Cubic Mn2IrSn from first principles

Mn2IrSn was modelled from Mn2RuSn (F-43m) by replacing Ru by Ir.

How was it computed?
Structure relaxed by r2SCAN in our DFT code. Relaxed separately: the hybrid HSE06 (our DFT code) and PBEsol (our DFT code).

Computing times, on virtual CPUs of a shared Intel Xeon server
Method | k-points | One run
r2SCAN (our DFT code) | 11×11×11 | 2 min on 1 CPU
PBEsol (our DFT code) | 11×11×11 | 70 s on 1 CPU
HSE06 (our DFT code) | 9×9×9 | 92 s on 8 CPUs
RPA@PBEsol (VASP) | n/a | not given
PBEsol+DMFT (w2dynamics) | 16×16×16 | not given
One run is the wall time to compute the 4-atom cell from scratch, at fixed geometry with those k-points, plus any analysis of its bands, orbitals and charges, which differs between methods. The RPA's time for a cell covers about twenty starts of its program, on the primitive cell and several k-meshes, which count as one run. DMFT's k-points and times are for primitive cells, which can have fewer atoms, and one run covers its bands and all the iterations of its loop.

A machine-learned potential finds that this structure, once disturbed, distorts and gains at least 34 meV per atom. r2SCAN tends to overstate a metal's moments. The formation energy's elemental references include antiferromagnetic fcc Mn. HSE06 tends to make a metal's bands too wide and its moments too large, so a GGA is often nearer to measurement. Bulk Mn2IrSn was computed with parallel spins. At its relaxed geometry under PBEsol, the lower of two antiparallel starts ends about 165 meV per magnetic atom lower, so the moment, gap and stability given are not the ground state's. That test may not hold for r2SCAN, which finds much larger moments.

What does the calculation predict?
Method | Formation energy (eV/atom) | Spin moment per atom (μB) | Volume per atom (Å³) | Bulk modulus (GPa)
r2SCAN | −0.212 | 2.14 | 16.09 | n/a
HSE06 | −0.293 | 2.25 | 16.45 | 146
PBEsol | 0.079 | 1.56 | 14.68 | n/a

It has no band gap in r2SCAN, and the states at the Fermi level are mainly Mn d. It has none in HSE06 either. Dynamical mean-field theory (PBEsol+DMFT in w2dynamics; U = 6 eV and J = 0.76 eV on Mn d) describes the paramagnet at 600 K. Such results depend on U and J. The paramagnet is a bad metal, in which d electrons of Mn scatter too strongly to form quasiparticles, so it has no mass enhancement. It has unscreened d moments of up to 3.7 μB.

What has been measured?
A sample of this composition has been made, with a cell that fits I-4m2 (Meshcheriakova et al., 2014).

What is known of its stability?
At 0 K, r2SCAN finds no imaginary vibration at the zone centre, though PBEsol finds it unstable against strain. The RPA's numerical error is about 5 meV per atom in a crystal with a clear gap and 15 in one without (40 in a magnetic metal), or at times three times that, so it doesn't resolve smaller differences. Its formation energies count from magnetic elements whose own energies can be 0.1 to 0.2 eV per atom off. In RPA@PBEsol (VASP), at the r2SCAN geometry and so with some strain energy, this crystal's formation energy from the elements is −0.164 eV/atom.

Where are the atoms?
data_Mn2IrSn
_symmetry_space_group_name_H-M 'F-43m'
_symmetry_Int_Tables_number 216
_cell_length_a 6.361
_cell_length_b 6.361
_cell_length_c 6.361
_cell_angle_alpha 90
_cell_angle_beta 90
_cell_angle_gamma 90
loop_
_atom_site_label
_atom_site_fract_x
_atom_site_fract_y
_atom_site_fract_z
Mn1 0 0 0
Mn2 0.25 0.25 0.25
Ir1 0 0 0.5
Sn1 0.25 0.25 0.75